Crystal record: TiTa2Nb3C3 (R3)

The starting structure is that of Nb2C (P-3m1), with 1/3 of the Nb replaced by Ta and 1/6 of the Nb replaced by Ti in one ordered arrangement.

How was it computed?
The geometry is from r2SCAN (500 eV cutoff) under symmetry constraints. Values from the hybrid HSE06, PBEsol and the machine-learned potential MACE-MPA-0 follow a separate relaxation.

Computing times, on virtual CPUs of a shared AMD EPYC server
Method | k-points | One run
r2SCAN | 7×7×7 | 51 s on 1 CPU
PBEsol | 7×7×7 | 51 s on 1 CPU
r2SCAN+SOC | 7×7×7 | 2.1 min on 1 CPU
HSE06 | 7×7×7 | 67 s on 6 CPUs
HSE12 | 7×7×7 | 73 s on 6 CPUs
MACE-MPA-0 | n/a | under 1 s on 1 CPU
One run is the wall time to compute the 9-atom cell from scratch, at fixed geometry with those k-points, plus any analysis of its bands, orbitals and charges, which differs between methods.

The formation energy's elemental references include diamond-cubic C. HSE06 tends to make a metal's bands too wide and its moments too large, so a GGA is often nearer to measurement. The density of states is a broadened average over interpolated bands, and can be 20% or more from the value at the Fermi level itself.

Where are the atoms?
The crystal is trigonal (R3). Its primitive cell in POSCAR format:
TiTa2Nb3C3
1.0
2.6923 1.5544 4.9557
-2.6923 1.5544 4.9557
0 -3.1088 4.9557
C Ti Nb Ta
3 1 3 2
Direct
0.3341 0.6684 0.0012
0.6684 0.0012 0.3341
0.0012 0.3341 0.6684
0.4153 0.4153 0.4153
0.5801 0.2489 0.9179
0.9179 0.5801 0.2489
0.2489 0.9179 0.5801
0.7507 0.7507 0.7507
0.0834 0.0834 0.0834

What does the calculation predict?
Property | r2SCAN | HSE06 | PBEsol | MACE-MPA-0
Formation energy (eV/atom) | −0.686 | −0.731 | −0.614 | −0.603
Volume per atom (Å³) | 13.83 | 13.68 | 13.55 | 13.81
Density of states at E_F (states/eV per atom) | 0.53 | 0.36 | 0.60 | n/a
Highest phonon at Γ (cm⁻¹) | n/a | n/a | 675 | 621

It has no band gap in r2SCAN, and the states at the Fermi level are mainly Nb d and Ta d. It has none in HSE06 or HSE12 either.

What is known of its stability?
At 0 K, PBEsol finds it unstable against strain.